Relaxed structures: In4GaPSb4

One point defect at a time was put into In4GaPSb4: In vacancy (site 1 of 4); Sb-on-In antisite (site 1 of 4). The perfect cell has 30 atoms. Its lattice was held, and the atoms relaxed.

In4GaPSb4 (Cm), relaxed in r2SCAN:
{"group": "Cm", "cell": {"a": 14.877, "b": 4.483, "c": 10.984, "beta": 119.67}, "sites": [["Ga", "2a", 0.0963, 0.5, 0.3961], ["In", "2a", 0.2137, 0, 0.7948], ["In", "2a", 0.2993, 0.5, 0.2059], ["In", "2a", 0.4009, 0, 0.6188], ["In", "2a", 0.4909, 0.5, 0.9863], ["P", "2a", 0.404, 0, 0.8549], ["Sb", "2a", 0.0041, 0, 0.2539], ["Sb", "2a", 0.1001, 0.5, 0.64], ["Sb", "2a", 0.1978, 0, 0.0411], ["Sb", "2a", 0.2927, 0.5, 0.4582]]}

In4GaPSb4 (Cm), relaxed in PBEsol:
{"group": "Cm", "cell": {"a": 14.801, "b": 4.461, "c": 10.926, "beta": 119.69}, "sites": [["Ga", "2a", 0.096, 0.5, 0.3957], ["In", "2a", 0.2141, 0, 0.7949], ["In", "2a", 0.2994, 0.5, 0.2062], ["In", "2a", 0.4013, 0, 0.6194], ["In", "2a", 0.4907, 0.5, 0.9859], ["P", "2a", 0.4043, 0, 0.8553], ["Sb", "2a", 0.0039, 0, 0.2533], ["Sb", "2a", 0.1, 0.5, 0.6401], ["Sb", "2a", 0.1977, 0, 0.0408], ["Sb", "2a", 0.2928, 0.5, 0.4584]]}

In4GaPSb4 (Cm), relaxed in r2SCAN+rVV10:
{"group": "Cm", "cell": {"a": 14.807, "b": 4.461, "c": 10.931, "beta": 119.7}, "sites": [["Ga", "2a", 0.0961, 0.5, 0.3957], ["In", "2a", 0.2137, 0, 0.7946], ["In", "2a", 0.2993, 0.5, 0.2062], ["In", "2a", 0.4012, 0, 0.6191], ["In", "2a", 0.4909, 0.5, 0.9863], ["P", "2a", 0.4043, 0, 0.8554], ["Sb", "2a", 0.0041, 0, 0.2537], ["Sb", "2a", 0.1, 0.5, 0.6398], ["Sb", "2a", 0.1978, 0, 0.0409], ["Sb", "2a", 0.2927, 0.5, 0.4585]]}

A neutral In vacancy (site 1 of 4) in In4GaPSb4 (Cm), 30-atom cell, relaxed in r2SCAN:
29
Lattice="7.4385 -6.7243 -0.0107 7.4385 6.7243 -0.0107 -5.4236 0 9.5516" pbc="T T T"
In 7.518 -2.234 0.179
In 7.518 2.234 0.179
P 8.009 -4.5 1.261
P 8.009 4.5 1.261
P 8.145 0 1.382
In 10.71 0 1.817
In 3.037 -2.27 1.902
In 3.037 2.27 1.902
Sb 4.011 -4.497 3.435
Sb 3.979 0 3.38
Sb 4.011 4.497 3.435
In 6.872 -4.463 3.527
In 6.872 4.463 3.527
In 6.865 0 3.638
Sb 7.583 -2.265 5.199
Sb 0.083 0 5.168
Sb 7.583 2.265 5.199
Ga 2.712 0 5.734
Ga 2.752 -4.553 5.808
Ga 2.752 4.553 5.808
Sb 3.329 -2.228 7.121
Sb 3.329 2.228 7.121
Sb 10.536 0 7.34
In 6.144 -2.146 7.65
In -1.481 0 7.572
In 6.144 2.146 7.65
Sb -0.719 -2.232 9.143
Sb -0.719 2.232 9.143
Sb 7.187 0 9.172

A neutral In vacancy (site 1 of 4) in In4GaPSb4 (Cm), 30-atom cell, relaxed in PBEsol:
29
Lattice="7.4003 -6.6916 -0.0118 7.4003 6.6916 -0.0118 -5.3972 0 9.5002" pbc="T T T"
In 7.48 -2.225 0.178
In 7.48 2.225 0.178
P 7.934 -4.525 1.207
P 7.934 4.525 1.207
P 8.12 0 1.367
In 10.686 0 1.773
In 2.993 -2.261 1.885
In 2.993 2.261 1.885
Sb 3.959 0 3.349
Sb 3.979 -4.472 3.412
Sb 3.979 4.472 3.412
In 6.828 -4.438 3.487
In 6.828 4.438 3.487
In 6.841 0 3.619
Sb 0.056 0 5.134
Sb 7.547 -2.265 5.172
Sb 7.547 2.265 5.172
Ga 2.685 0 5.698
Ga 2.748 -4.552 5.8
Ga 2.748 4.552 5.8
Sb 3.321 -2.215 7.085
Sb 3.321 2.215 7.085
Sb 10.43 0 7.385
In -1.497 0 7.536
In 6.125 -2.096 7.625
In 6.125 2.096 7.625
Sb -0.723 -2.228 9.093
Sb 7.293 0 9.144
Sb -0.723 2.228 9.093

A neutral In vacancy (site 1 of 4) in In4GaPSb4 (Cm), 30-atom cell, relaxed in r2SCAN+rVV10:
29
Lattice="7.4033 -6.6918 -0.0126 7.4033 6.6918 -0.0126 -5.4004 0 9.5041" pbc="T T T"
In 7.483 -2.23 0.178
In 7.483 2.23 0.178
P 7.953 -4.516 1.222
P 7.953 4.516 1.222
P 8.116 0 1.366
In 10.676 0 1.793
In 3.007 -2.256 1.891
In 3.007 2.256 1.891
Sb 3.985 -4.472 3.419
Sb 3.962 0 3.362
Sb 3.985 4.472 3.419
In 6.835 -4.444 3.492
In 6.835 4.444 3.492
In 6.839 0 3.618
Sb 0.07 0 5.141
Sb 7.549 -2.263 5.168
Sb 7.549 2.263 5.168
Ga 2.692 0 5.705
Ga 2.743 -4.541 5.793
Ga 2.743 4.541 5.793
Sb 3.316 -2.215 7.086
Sb 3.316 2.215 7.086
Sb 10.457 0 7.346
In -1.487 0 7.536
In 6.121 -2.12 7.613
In 6.121 2.12 7.613
Sb -0.721 -2.223 9.099
Sb 7.216 0 9.133
Sb -0.721 2.223 9.099

A neutral Sb-on-In antisite (site 1 of 4) in In4GaPSb4 (Cm), 30-atom cell, relaxed in r2SCAN:
30
Lattice="7.4385 -6.7243 -0.0107 7.4385 6.7243 -0.0107 -5.4236 0 9.5516" pbc="T T T"
In 7.482 -2.101 0.112
In 7.482 2.101 0.112
Sb 0.187 0 0.267
P 8.052 -4.227 1.374
P 8.14 0 1.415
P 8.052 4.227 1.374
In 3.107 -2.293 1.929
In 3.107 2.293 1.929
In 10.65 0 1.991
Sb 3.951 0 3.359
Sb 4.02 -4.467 3.457
Sb 4.02 4.467 3.457
In 6.857 -4.434 3.622
In 6.813 0 3.621
In 6.857 4.434 3.622
Sb 0.141 0 5.117
Sb 7.569 -2.225 5.178
Sb 7.569 2.225 5.178
Ga 2.732 0 5.713
Ga 2.71 -4.438 5.765
Ga 2.71 4.438 5.765
Sb 3.337 -2.201 7.122
Sb 10.722 0 7.055
Sb 3.337 2.201 7.122
In -1.361 0 7.527
In 6.135 -2.257 7.589
In 6.135 2.257 7.589
Sb -0.722 -2.205 9.139
Sb -0.722 2.205 9.139
Sb 6.8 0 9.151

A neutral Sb-on-In antisite (site 1 of 4) in In4GaPSb4 (Cm), 30-atom cell, relaxed in PBEsol:
30
Lattice="7.4003 -6.6916 -0.0118 7.4003 6.6916 -0.0118 -5.3972 0 9.5002" pbc="T T T"
In 7.443 -2.088 0.111
In 7.443 2.088 0.111
Sb 0.19 0 0.272
P 8.005 -4.22 1.356
P 8.1 0 1.408
P 8.005 4.22 1.356
In 3.085 -2.281 1.919
In 3.085 2.281 1.919
In 10.595 0 1.98
Sb 3.929 0 3.337
Sb 3.999 -4.444 3.437
Sb 3.999 4.444 3.437
In 6.82 -4.416 3.597
In 6.773 0 3.596
In 6.82 4.416 3.597
Sb 7.529 -2.214 5.142
Sb 0.14 0 5.087
Sb 7.529 2.214 5.142
Ga 2.697 -4.413 5.739
Ga 2.721 0 5.686
Ga 2.697 4.413 5.739
Sb 10.663 0 7.017
Sb 3.324 -2.189 7.089
Sb 3.324 2.189 7.089
In 6.109 -2.247 7.547
In -1.356 0 7.482
In 6.109 2.247 7.547
Sb -0.72 -2.192 9.092
Sb 6.763 0 9.102
Sb -0.72 2.192 9.092

A neutral Sb-on-In antisite (site 1 of 4) in In4GaPSb4 (Cm), 30-atom cell, relaxed in r2SCAN+rVV10:
30
Lattice="7.4033 -6.6918 -0.0126 7.4033 6.6918 -0.0126 -5.4004 0 9.5041" pbc="T T T"
In 7.436 -2.073 0.101
In 7.436 2.073 0.101
Sb 0.22 0 0.291
P 8.001 -4.19 1.353
P 8.109 0 1.409
P 8.001 4.19 1.353
In 3.078 -2.288 1.916
In 3.078 2.288 1.916
In 10.608 0 1.984
Sb 3.927 0 3.33
Sb 3.999 -4.442 3.446
Sb 3.999 4.442 3.446
In 6.821 -4.408 3.595
In 6.775 0 3.598
In 6.821 4.408 3.595
Sb 0.143 0 5.077
Sb 7.532 -2.213 5.151
Sb 7.532 2.213 5.151
Ga 2.695 -4.413 5.744
Ga 2.723 0 5.678
Ga 2.695 4.413 5.744
Sb 10.659 0 7.024
Sb 3.326 -2.183 7.087
Sb 3.326 2.183 7.087
In -1.363 0 7.469
In 6.114 -2.24 7.557
In 6.114 2.24 7.557
Sb -0.73 -2.187 9.09
Sb 6.797 0 9.121
Sb -0.73 2.187 9.09
